Relaxed structures: TiZn2

Biaxial strain was applied to TiZn2 in the (0001) plane. Positive strain is tensile. The atoms and the rest of the lattice relaxed, so that the only stress is the imposed one.

TiZn2 (P63/mmc), -3% biaxial strain in the (0001) plane, relaxed in PBEsol (GPAW):
{"group": "P6_3/mmc", "cell": {"a": 4.832, "c": 8.178}, "sites": [["Ti", "4f", "1/3", "2/3", 0.0655], ["Zn", "2a", 0, 0, 0], ["Zn", "6h", 0.1709, 0.3418, 0.75]]}

TiZn2 (P63/mmc), -1.5% biaxial strain in the (0001) plane, relaxed in PBEsol (GPAW):
{"group": "P6_3/mmc", "cell": {"a": 4.907, "c": 8.097}, "sites": [["Ti", "4f", "1/3", "2/3", 0.066], ["Zn", "2a", 0, 0, 0], ["Zn", "6h", 0.1715, 0.343, 0.75]]}

TiZn2 (P63/mmc), +1.5% biaxial strain in the (0001) plane, relaxed in PBEsol (GPAW):
{"group": "P6_3/mmc", "cell": {"a": 5.057, "c": 7.945}, "sites": [["Ti", "4f", "1/3", "2/3", 0.0672], ["Zn", "2a", 0, 0, 0], ["Zn", "6h", 0.1727, 0.3454, 0.75]]}

TiZn2 (P63/mmc), +3% biaxial strain in the (0001) plane, relaxed in PBEsol (GPAW) (doubtful):
{"group": "P6_3/mmc", "cell": {"a": 5.131, "c": 7.854}, "sites": [["Ti", "4f", "1/3", "2/3", 0.0688], ["Zn", "2a", 0, 0, 0], ["Zn", "6h", 0.1734, 0.3468, 0.75]]}

TiZn2 (P63/mmc), +3% biaxial strain in the (0001) plane, other dimensions held, relaxed in PBEsol (GPAW):
{"group": "P6_3/mmc", "cell": {"a": 5.131, "c": 8.021}, "sites": [["Ti", "4f", "1/3", "2/3", 0.0677], ["Zn", "2a", 0, 0, 0], ["Zn", "6h", 0.173, 0.3459, 0.75]]}
